Crystal record: Nb6PtAl (Pm-3)

This crystal was built from Mo6PtAl (Pm-3; itself made from Mo3Al by substitution) by replacing Mo by Nb.

PBE: plane-wave DFT (VASP), gave the structure
PET-OMat-S: machine-learned potential, relaxed for itself

Computing times, on virtual CPUs of a shared server
Method | k-points | One run
PBE (VASP) | 7×7×7 | 2.7 min on 1 CPU
PET-OMat-S | n/a | under 1 s on 1 CPU
One run is the wall time to compute the 8-atom cell from scratch, at fixed geometry with those k-points, plus any analysis of its bands, orbitals and charges, which differs between methods.

The density of states is a broadened average over interpolated bands, and can be 20% or more from the value at the Fermi level itself. In a related crystal, the density of states at E_F still moved on a denser k-mesh.

Method | Formation energy (eV/atom) | Volume per atom (Å³) | Bulk modulus (GPa) | Density of states at E_F (states/eV per atom)
PBE | −0.322 | 17.44 | n/a | 1.48
PET-OMat-S | −0.315 | 17.66 | 161 | n/a

It has no band gap in PBE, and the states at the Fermi level are mainly Nb d.

At 0 K, PET-OMat-S finds no imaginary vibration in a supercell of 64 atoms.

The crystal is cubic (Pm-3). Its primitive cell in fractional coordinates:
a, b, c = 5.186, 5.186, 5.186 Å; α, β, γ = 90°, 90°, 90°
Al 0.5 0.5 0.5
Nb 0 0.2482 0.5
Nb 0 0.7518 0.5
Nb 0.5 0 0.2482
Nb 0.5 0 0.7518
Nb 0.2482 0.5 0
Nb 0.7518 0.5 0
Pt 0 0 0